Relaxed structures: V2O5

In V2O5, every V atom was replaced by Nb or Ta. Each began in the structure of V2O5, and the atoms and the lattice relaxed within its symmetry.

V2O5 (P-1), relaxed in HSE06+D3 (VASP):
{"group": "P-1", "cell": {"a": 4.928, "b": 4.943, "c": 5.077, "alpha": 95.93, "beta": 113.61, "gamma": 115.21}, "sites": [["O", "1h", 0.5, 0.5, 0.5], ["O", "2i", 0.0098, 0.7332, 0.0945], ["O", "2i", 0.2025, 0.7813, 0.6627], ["V", "2i", 0.096, 0.456, 0.2724]]}

V2O5 (P-1), relaxed in rev-vdW-DF2 (VASP):
{"group": "P-1", "cell": {"a": 4.818, "b": 4.942, "c": 5.098, "alpha": 112.64, "beta": 96.95, "gamma": 116.6}, "sites": [["O", "1a", 0, 0, 0], ["O", "2i", 0.2434, 0.5107, 0.6003], ["O", "2i", 0.3, 0.7157, 0.1656], ["V", "2i", 0.0445, 0.4039, 0.2274]]}

V2O5 (P-1), relaxed in r2SCAN+D3(BJ) (VASP):
{"group": "P-1", "cell": {"a": 4.729, "b": 4.915, "c": 5.066, "alpha": 112.43, "beta": 96.95, "gamma": 117.17}, "sites": [["O", "1a", 0, 0, 0], ["O", "2i", 0.2452, 0.5098, 0.6006], ["O", "2i", 0.3057, 0.7186, 0.1652], ["V", "2i", 0.0446, 0.4034, 0.2265]]}

Ta2O5 (P-1), held on the lattice of V2O5, relaxed in HSE06+D3 (VASP):
{"group": "P-1", "cell": {"a": 4.928, "b": 4.94, "c": 5.076, "alpha": 95.9, "beta": 113.6, "gamma": 115.25}, "sites": [["O", "1h", 0.5, 0.5, 0.5], ["O", "2i", 0.0242, 0.2625, 0.9004], ["O", "2i", 0.2556, 0.809, 0.6516], ["Ta", "2i", 0.0793, 0.4465, 0.2751]]}

Ta2O5 (P-1), held on the lattice of V2O5, relaxed in rev-vdW-DF2 (VASP):
{"group": "P-1", "cell": {"a": 4.818, "b": 4.942, "c": 5.098, "alpha": 112.64, "beta": 96.95, "gamma": 116.6}, "sites": [["O", "1a", 0, 0, 0], ["O", "2i", 0.24, 0.4677, 0.607], ["O", "2i", 0.33, 0.7696, 0.1568], ["Ta", "2i", 0.0621, 0.4239, 0.229]]}

Ta2O5 (P-1), held on the lattice of V2O5, relaxed in r2SCAN+D3(BJ) (VASP):
{"group": "P-1", "cell": {"a": 4.729, "b": 4.915, "c": 5.066, "alpha": 112.45, "beta": 96.93, "gamma": 117.16}, "sites": [["O", "1a", 0, 0, 0], ["O", "2i", 0.238, 0.4634, 0.6086], ["O", "2i", 0.3364, 0.7746, 0.1564], ["Ta", "2i", 0.069, 0.4261, 0.2306]]}
